Relaxed structures: BaSnO3

One point defect at a time was put into BaSnO3: O vacancy; Sn vacancy. The perfect cell has 40 atoms. Its lattice was held, and the atoms relaxed.

A neutral O vacancy in BaSnO3 (Pm-3m), 40-atom cell, relaxed in PBE (VASP):
{"group": "P4mm", "cell": {"a": 8.377, "c": 8.377}, "sites": [["Ba", "4d", 0.2515, 0.2515, 0.999], ["Ba", "4d", 0.2552, 0.2552, 0.4971], ["O", "1a", 0, 0, 0.0013], ["O", "1b", 0.5, 0.5, 0.4978], ["O", "1b", 0.5, 0.5, 0.9968], ["O", "2c", 0, 0.5, 0.498], ["O", "2c", 0, 0.5, 0.9951], ["O", "4e", 0, 0.2489, 0.7373], ["O", "4e", 0, 0.2537, 0.2528], ["O", "4f", 0.2505, 0.5, 0.7478], ["O", "4f", 0.2514, 0.5, 0.2461], ["Sn", "1a", 0, 0, 0.2538], ["Sn", "1a", 0, 0, 0.7542], ["Sn", "1b", 0.5, 0.5, 0.2458], ["Sn", "1b", 0.5, 0.5, 0.7489], ["Sn", "2c", 0, 0.5, 0.2476], ["Sn", "2c", 0, 0.5, 0.746]]}

A neutral Sn vacancy in BaSnO3 (Pm-3m), 40-atom cell, spin-polarized, relaxed in PBE (VASP):
{"group": "Pm-3m", "cell": {"a": 8.377}, "sites": [["Ba", "8g", 0.2409, 0.2409, 0.2409], ["O", "6e", 0, 0, 0.2638], ["O", "6f", 0.2506, 0.5, 0.5], ["O", "12h", 0, 0.2533, 0.5], ["Sn", "1b", 0.5, 0.5, 0.5], ["Sn", "3c", 0, 0.5, 0.5], ["Sn", "3d", 0, 0, 0.5]]}
